Relaxed structures: AlN

Biaxial strain was applied to AlN in the (0001) plane. Positive strain is tensile. The atoms and the rest of the lattice relaxed, so that the only stress is the imposed one.

AlN (P63mc), -1.2% biaxial strain in the (0001) plane, relaxed in PBEsol (GPAW):
{"group": "P6_3mc", "cell": {"a": 3.083, "c": 5.032}, "sites": [["Al", "2b", "1/3", "2/3", 0.0009], ["N", "2b", "1/3", "2/3", 0.3791]]}

AlN (P63mc), -1.2% biaxial strain in the (0001) plane, relaxed in r2SCAN+D4 (VASP):
{"group": "P6_3mc", "cell": {"a": 3.06, "c": 4.992}, "sites": [["Al", "2b", "1/3", "2/3", 0.0008], ["N", "2b", "1/3", "2/3", 0.3792]]}

AlN (P63mc), -1.2% biaxial strain in the (0001) plane, relaxed in WC (SIESTA):
{"group": "P6_3mc", "cell": {"a": 3.082, "c": 5.035}, "sites": [["Al", "2b", "1/3", "2/3", 0.001], ["N", "2b", "1/3", "2/3", 0.379]]}

AlN (P63mc), +1.2% biaxial strain in the (0001) plane, relaxed in PBEsol (GPAW):
{"group": "P6_3mc", "cell": {"a": 3.158, "c": 4.957}, "sites": [["Al", "2b", "1/3", "2/3", 0.9972], ["N", "2b", "1/3", "2/3", 0.3828]]}

AlN (P63mc), +1.2% biaxial strain in the (0001) plane, relaxed in r2SCAN+D4 (VASP):
{"group": "P6_3mc", "cell": {"a": 3.134, "c": 4.926}, "sites": [["Al", "2b", "1/3", "2/3", 0.9975], ["N", "2b", "1/3", "2/3", 0.3825]]}

AlN (P63mc), +1.2% biaxial strain in the (0001) plane, relaxed in WC (SIESTA):
{"group": "P6_3mc", "cell": {"a": 3.157, "c": 4.965}, "sites": [["Al", "2b", "1/3", "2/3", 0.9974], ["N", "2b", "1/3", "2/3", 0.3826]]}

AlN (P63mc), +2.4% biaxial strain in the (0001) plane, relaxed in PBEsol (GPAW):
{"group": "P6_3mc", "cell": {"a": 3.196, "c": 4.916}, "sites": [["Al", "2b", "1/3", "2/3", 0.9952], ["N", "2b", "1/3", "2/3", 0.3847]]}

AlN (P63mc), +2.4% biaxial strain in the (0001) plane, relaxed in r2SCAN+D4 (VASP):
{"group": "P6_3mc", "cell": {"a": 3.171, "c": 4.889}, "sites": [["Al", "2b", "1/3", "2/3", 0.9957], ["N", "2b", "1/3", "2/3", 0.3843]]}

AlN (P63mc), +2.4% biaxial strain in the (0001) plane, relaxed in WC (SIESTA):
{"group": "P6_3mc", "cell": {"a": 3.195, "c": 4.926}, "sites": [["Al", "2b", "1/3", "2/3", 0.9955], ["N", "2b", "1/3", "2/3", 0.3845]]}

AlN (P63mc), +2.4% biaxial strain in the (0001) plane, other dimensions held, relaxed in PBEsol (GPAW):
{"group": "P6_3mc", "cell": {"a": 3.196, "c": 4.996}, "sites": [["Al", "2b", "1/3", "2/3", 0.9971], ["N", "2b", "1/3", "2/3", 0.3829]]}

AlN (P63mc), +2.4% biaxial strain in the (0001) plane, other dimensions held, relaxed in r2SCAN+D4 (VASP):
{"group": "P6_3mc", "cell": {"a": 3.171, "c": 4.96}, "sites": [["Al", "2b", "1/3", "2/3", 0.9973], ["N", "2b", "1/3", "2/3", 0.3827]]}

AlN (P63mc), +2.4% biaxial strain in the (0001) plane, other dimensions held, relaxed in WC (SIESTA):
{"group": "P6_3mc", "cell": {"a": 3.195, "c": 5.001}, "sites": [["Al", "2b", "1/3", "2/3", 0.9972], ["N", "2b", "1/3", "2/3", 0.3828]]}
